Crystal record: In3NPAs (Imm2)

The starting structure is that of InAs (F-43m), with 1/3 of the As replaced by P and 1/3 of the As replaced by N in one ordered arrangement.

Method
Structure relaxed by PBEsol in the program VASP. Relaxed separately: the machine-learned potential SevenNet-0.

Computing times, on virtual CPUs of a shared server
Method | k-points | One run
PBEsol (VASP) | 6×6×6 | 88 s on 1 CPU
revTPSS (VASP) | 6×6×6 | 4.7 min on 1 CPU
SevenNet-0 | n/a | under 1 s on 1 CPU
One run is the wall time to compute the 6-atom cell from scratch, at fixed geometry with those k-points, plus any analysis of its bands, orbitals and charges, which differs between methods.

The formation energy's elemental references include orthorhombic P. The hardness isn't simulated, but is estimated as 0.151 times the shear modulus, by Teter's empirical rule. In tests on known covalent crystals, that was typically within 20% of the measured hardness, and at times 50% off. It leaves out the hardening of real samples by alloying, dopants and other defects.

Properties
Formation energy (eV/atom): PBEsol gives 0.001, SevenNet-0 gives 0.024
Volume per atom (Å³): PBEsol gives 22.45, SevenNet-0 gives 23.54
Bulk modulus (GPa): PBEsol gives 77, SevenNet-0 gives 61
Vickers hardness estimate (GPa): PBEsol gives 4.6, SevenNet-0 gives 2.7
Shear modulus (GPa): PBEsol gives 30, SevenNet-0 gives 18
Debye temperature from elasticity (K): PBEsol gives 273, SevenNet-0 gives 214
Highest TO phonon at Γ (cm⁻¹): PBEsol gives 398, SevenNet-0 gives 367

It has no band gap in PBEsol.

Stability
At 0 K, PBEsol finds no imaginary vibration at the zone centre.

Structure
Orthorhombic, Imm2 (No. 44), with a = 4.010 Å, b = 4.014 Å, c = 16.740 Å
N 2a (0, 0, 0.6644)
P 2a (0, 0, 0.0114)
As 2a (0, 0, 0.3242)
In 2b (0, 1/2, 0.4209), 2b (1/2, 0, 0.2270), 2b (0, 1/2, 0.1021)